Relaxed structures: AgAlS2

In AgAlS2, one S atom in 16 was replaced by O or Sb. All runs used one cell of 32 atoms, in which the atoms and the lattice relaxed.

O substituting for S in AgAlS2 (I-42d), 1 in 16, relaxed in HSE06 (VASP):
32
Lattice="5.7245 -5.7643 0.0399 -5.7245 -5.7643 -0.0399 -5.7987 0 -10.2749" pbc="T T T"
Al -8.668 -8.616 -10.281
Al -2.97 -8.68 -10.238
Ag -5.882 -5.701 -10.184
S -4.088 -7.172 -8.98
S -1.729 -4.319 -9.004
S -7.658 -4.352 -8.893
S -4.121 -1.453 -8.939
Ag -5.997 -8.38 -7.935
Ag -5.824 -2.98 -7.791
Al -2.891 -5.748 -7.69
Al -8.874 -5.731 -7.534
S -1.397 -6.889 -6.473
S -7.282 -6.889 -6.38
O 1.385 -5.105 -6.387
S -4.34 -4.58 -6.427
Al 0.195 -5.731 -5.32
Al -5.788 -5.748 -5.163
Ag -2.855 -2.98 -5.063
Ag -2.682 -8.38 -4.918
S -1.021 -4.352 -3.96
S -4.591 -7.172 -3.874
S 1.166 -7.217 -3.875
S -1.226 -10.083 -3.81
Ag -2.798 -5.701 -2.67
Al -0.012 -8.616 -2.573
Al 0.015 -2.916 -2.576
Ag 2.811 -5.826 -2.497
S -1.44 -7.429 -1.289
S -4.305 -4.06 -1.345
S -1.44 -1.767 -1.289
S 1.424 -4.06 -1.234
Ag 0.033 -0.061 -0.042

O substituting for S in AgAlS2 (I-42d), 1 in 16, relaxed in PBEsol (VASP):
32
Lattice="5.6448 -5.6331 0.0296 -5.6448 -5.6331 -0.0296 -5.6993 0 -10.3295" pbc="T T T"
Al -8.524 -8.419 -10.328
Ag -5.758 -5.611 -10.208
S -1.63 -4.224 -9.057
S -4.023 -7.017 -9.028
S -7.477 -4.279 -8.954
S -4.094 -1.413 -8.994
Ag -5.935 -8.109 -8.027
Ag -5.714 -2.931 -7.859
Al -2.821 -5.613 -7.719
Al -8.743 -5.582 -7.567
O -4.268 -10.547 -6.46
S -1.34 -6.793 -6.518
S -4.268 -4.43 -6.46
S -7.196 -6.793 -6.401
Al 0.207 -5.582 -5.353
Al -5.714 -5.613 -5.2
Ag -2.821 -2.931 -5.06
Ag -2.601 -8.109 -4.893
S -1.058 -4.279 -3.965
S -4.512 -7.017 -3.892
S 1.203 -7.046 -3.896
S -1.26 -9.857 -3.833
Ag -2.777 -5.611 -2.711
Al -0.011 -8.419 -2.591
Al 0.007 -2.865 -2.576
Ag 2.775 -5.682 -2.514
S -4.235 -4.029 -1.363
S -1.418 -7.209 -1.295
S -1.418 -1.671 -1.295
S 1.399 -4.029 -1.226
Ag -5.611 -5.682 -0.075
Al -2.843 -2.865 -0.014

O substituting for S in AgAlS2 (I-42d), 1 in 16, relaxed in r2SCAN (VASP):
32
Lattice="5.7098 -5.7389 0.0353 -5.7098 -5.7389 -0.0353 -5.776 0 -10.2201" pbc="T T T"
Al -8.628 -8.568 -10.215
Al -2.96 -8.638 -10.192
Ag -5.851 -5.677 -10.106
S -4.083 -7.152 -8.919
S -1.705 -4.3 -8.95
S -4.111 -1.435 -8.887
S -7.626 -4.328 -8.846
Ag -5.929 -8.406 -7.829
Ag -5.795 -2.974 -7.76
Al -2.874 -5.727 -7.647
Al -8.845 -5.69 -7.488
S -1.383 -6.871 -6.438
O 1.386 -5.031 -6.357
S -4.324 -4.555 -6.392
S -7.265 -6.871 -6.346
Al 0.197 -5.69 -5.296
Al -5.774 -5.727 -5.137
Ag -2.718 -8.406 -4.955
Ag -2.853 -2.974 -5.024
S -4.564 -7.152 -3.865
S 1.173 -7.174 -3.861
S -1.022 -4.328 -3.938
S -1.233 -10.039 -3.799
Ag -2.797 -5.677 -2.678
Al -0.019 -8.568 -2.569
Al 0.022 -2.899 -2.556
Ag 2.803 -5.789 -2.48
S -1.436 -7.375 -1.282
S -4.295 -4.046 -1.349
S -1.436 -1.745 -1.282
S 1.424 -4.046 -1.214
Ag -5.675 -5.789 -0.084

Sb substituting for S in AgAlS2 (I-42d), 1 in 16, spin-polarized, relaxed in HSE06 (VASP):
32
Lattice="5.7873 -5.7682 -0.0727 -5.7873 -5.7682 0.0727 -5.6513 0 -10.4103" pbc="T T T"
Ag 0.111 -5.8 -10.42
S -3.867 -7.171 -9.221
S -7.262 -4.362 -9.17
S -3.899 -1.511 -9.186
S -1.586 -4.344 -9.124
Ag -5.738 -8.403 -8.003
Al -8.475 -5.802 -7.89
Al -2.789 -5.767 -7.81
Ag -5.652 -2.838 -7.796
Sb -4.255 -10.131 -6.497
S -7.149 -6.965 -6.46
S -1.362 -6.965 -6.535
S -4.255 -4.63 -6.497
Al -5.722 -5.767 -5.185
Ag -2.859 -2.838 -5.199
Al -0.036 -5.802 -5.105
Ag -2.773 -8.403 -4.992
S -1.137 -10.112 -3.944
S 1.176 -7.279 -3.881
S -4.644 -7.171 -3.773
S -1.249 -4.362 -3.824
Ag 2.953 -5.8 -2.72
Al 0.03 -8.721 -2.582
Al -0.016 -2.911 -2.605
Ag -2.886 -5.792 -2.472
S 1.485 -4.105 -1.404
S -1.43 -7.568 -1.292
S -1.43 -1.732 -1.292
S -4.345 -4.105 -1.18
Ag 0.026 -5.792 -0.112
Al 2.898 -2.953 -0.075
Al -2.844 -2.911 0.021

Sb substituting for S in AgAlS2 (I-42d), 1 in 16, spin-polarized, relaxed in PBEsol (VASP):
32
Lattice="5.6829 -5.64 -0.0636 -5.6829 -5.64 0.0636 -5.5669 0 -10.4944" pbc="T T T"
Ag 0.099 -5.688 -10.493
S -3.846 -7.006 -9.288
S -7.089 -4.27 -9.245
S -1.521 -4.255 -9.208
S -3.9 -1.487 -9.243
Ag -5.687 -8.189 -8.105
Al -8.359 -5.654 -7.948
Al -2.74 -5.634 -7.859
Ag -5.574 -2.785 -7.868
Sb -4.19 -9.793 -6.551
S -1.324 -6.856 -6.587
S -4.19 -4.468 -6.551
S -7.056 -6.856 -6.515
Al -0.02 -5.654 -5.154
Al -5.639 -5.634 -5.243
Ag -2.806 -2.785 -5.234
Ag -2.692 -8.189 -4.997
S -1.175 -9.895 -3.958
S 1.204 -7.127 -3.923
S -1.29 -4.27 -3.857
S -4.534 -7.006 -3.814
Ag 2.888 -5.688 -2.737
Al 0.034 -8.533 -2.598
Al -0.028 -2.855 -2.624
Ag -2.841 -5.687 -2.51
S 1.451 -4.075 -1.416
S -1.406 -7.352 -1.304
S -1.406 -1.64 -1.304
S -4.264 -4.075 -1.191
Ag 0.029 -5.687 -0.097
Al 2.836 -2.893 -0.073
Al -2.785 -2.855 0.017

Sb substituting for S in AgAlS2 (I-42d), 1 in 16, spin-polarized, relaxed in r2SCAN (VASP):
32
Lattice="5.779 -5.7394 -0.0749 -5.779 -5.7394 0.0749 -5.6389 0 -10.3818" pbc="T T T"
Ag 0.108 -5.771 -10.385
S -3.858 -7.13 -9.205
S -3.896 -1.5 -9.164
S -7.231 -4.337 -9.138
S -1.58 -4.326 -9.102
Ag -5.725 -8.361 -8.011
Al -8.462 -5.764 -7.861
Al -2.78 -5.74 -7.784
Ag -5.631 -2.808 -7.773
Sb -4.247 -10.047 -6.479
S -1.357 -6.945 -6.512
S -4.247 -4.601 -6.479
S -7.136 -6.945 -6.446
Al -5.713 -5.74 -5.175
Ag -2.863 -2.808 -5.186
Al -0.031 -5.764 -5.097
Ag -2.768 -8.361 -4.948
S -1.134 -10.065 -3.931
S 1.181 -7.239 -3.87
S -4.636 -7.13 -3.753
S -1.262 -4.337 -3.82
Ag 2.957 -5.771 -2.724
Al 0.039 -8.683 -2.572
Al -0.021 -2.901 -2.598
Ag -2.869 -5.774 -2.469
S 1.477 -4.102 -1.405
S -1.427 -7.534 -1.288
S -1.427 -1.715 -1.288
S -4.331 -4.102 -1.172
Ag 0.014 -5.774 -0.108
Al 2.885 -2.944 -0.079
Al -2.833 -2.901 0.022
